Relaxed structures: RbSr2O6I

In RbSr2O6I, a fraction x of the Sr atoms was replaced by Ca. Every composition used one cell of 10 atoms with 2 of these sites, and the atoms and the lattice relaxed.

RbSr2O6I (R-3), relaxed in r2SCAN+D4:
{"group": "R-3", "cell": {"a": 6.279, "c": 14.364}, "sites": [["I", "3b", 0, 0, 0.5], ["O", "18f", 0.0044, 0.7592, 0.5771], ["Rb", "3a", 0, 0, 0], ["Sr", "6c", 0, 0, 0.2697]]}

RbSrCaO6I (R3), relaxed in PBEsol:
{"group": "R3", "cell": {"a": 6.201, "c": 14.455}, "sites": [["Ca", "3a", 0, 0, 0.2843], ["I", "3a", 0, 0, 0.4999], ["O", "9b", 0.0099, 0.2473, 0.4203], ["O", "9b", 0.0989, 0.6932, 0.2436], ["Rb", "3a", 0, 0, 0.9985], ["Sr", "3a", 0, 0, 0.7254]]}

RbSrCaO6I (R3), relaxed in r2SCAN+D4:
{"group": "R3", "cell": {"a": 6.203, "c": 14.404}, "sites": [["Ca", "3a", 0, 0, 0.2827], ["I", "3a", 0, 0, 0.4998], ["O", "9b", 0.0075, 0.2449, 0.4208], ["O", "9b", 0.0984, 0.6907, 0.2429], ["Rb", "3a", 0, 0, 0.9985], ["Sr", "3a", 0, 0, 0.7278]]}

RbCa2O6I (R-3), relaxed in PBEsol:
{"group": "R-3", "cell": {"a": 6.099, "c": 14.555}, "sites": [["Ca", "6c", 0, 0, 0.2866], ["I", "3b", 0, 0, 0.5], ["O", "18f", 0.0414, 0.2662, 0.4217], ["Rb", "3a", 0, 0, 0]]}

RbCa2O6I (R-3), relaxed in r2SCAN+D4:
{"group": "R-3", "cell": {"a": 6.099, "c": 14.541}, "sites": [["Ca", "6c", 0, 0, 0.2857], ["I", "3b", 0, 0, 0.5], ["O", "18f", 0.0411, 0.265, 0.4225], ["Rb", "3a", 0, 0, 0]]}
